Relaxed structures: WSn3S8

One point defect at a time was put into WSn3S8: S vacancy (next to 3 Sn); S interstitial; H interstitial. The perfect cell has 24 atoms. Its lattice was held, and the atoms relaxed.

A neutral S vacancy (next to 3 Sn) in WSn3S8 (R-3m), 24-atom cell, relaxed in PBE (VASP):
{"group": "R3m", "cell": {"a": 7.51, "c": 35.733}, "sites": [["S", "3a", 0, 0, 0.1249], ["S", "3a", 0, 0, 0.3749], ["S", "3a", 0, 0, 0.8746], ["S", "9b", 0.0263, 0.5132, 0.3821], ["S", "9b", 0.0266, 0.5133, 0.8757], ["S", "9b", 0.1784, 0.3569, 0.9505], ["S", "9b", 0.1797, 0.3594, 0.4576], ["Sn", "9b", 0.005, 0.5025, 0.0008], ["Sn", "9b", 0.1668, 0.3337, 0.8333], ["W", "3a", 0, 0, 0.2533], ["W", "3a", 0, 0, 0.7475]]}

A neutral S interstitial in WSn3S8 (R-3m), 24-atom cell, relaxed in PBE (VASP):
25
Lattice="-7.51 0 0 -3.755 -6.5039 0 3.755 -2.168 11.9111" pbc="T T T"
Sn -7.726 -6.484 0.199
Sn -5.758 -3.075 0.199
S -7.479 -4.354 1.516
S -3.748 -4.145 1.612
S -2.039 -1.185 1.612
S -5.535 -1.14 1.869
W -3.578 -2.27 2.968
S -7.48 -6.669 4.378
S -3.85 -6.449 4.44
S -5.475 -3.195 4.378
S -2.044 -3.156 4.464
Sn -5.669 -1.063 5.822
Sn -5.671 -7.491 6.023
Sn -3.859 -4.351 6.023
S -2.027 -5.508 7.399
S -3.803 -2.14 7.405
S 0.002 -1.994 7.399
S -5.414 -5.546 7.702
W -3.522 -6.639 9.044
S -1.295 -6.741 10.064
S 1.435 -2.012 10.064
S -5.418 -7.505 10.258
S -3.72 -4.563 10.258
S -0.246 -4.194 10.445
Sn 1.773 -5.359 11.748

A neutral H interstitial in WSn3S8 (R-3m), 24-atom cell, relaxed in PBE (VASP):
25
Lattice="-7.51 0 0 -3.755 -6.5039 0 3.755 -2.168 11.9111" pbc="T T T"
S -3.822 -4.102 1.531
S -5.541 -1.14 1.537
S -7.584 -4.281 1.64
S -2.08 -1.116 1.636
H -8.621 -4.869 2.291
W -3.91 -2.177 2.792
S -7.562 -6.624 4.307
S -5.515 -3.099 4.343
S -2.088 -3.108 4.316
S -3.77 -6.426 4.394
Sn -5.683 -7.526 5.823
Sn -1.895 -7.482 5.894
Sn -3.755 -4.274 5.901
S -5.531 -5.471 7.393
S -3.795 -2.099 7.358
S -0.068 -1.924 7.39
S -2.062 -5.438 7.464
W -3.862 -6.491 8.909
S -2.084 -7.466 10.118
S -3.819 -4.45 10.115
S -5.514 -7.431 10.233
S 0.103 -4.198 10.189
Sn -1.726 -5.251 11.522
Sn 1.896 -5.28 11.847
Sn -3.712 -8.597 11.856
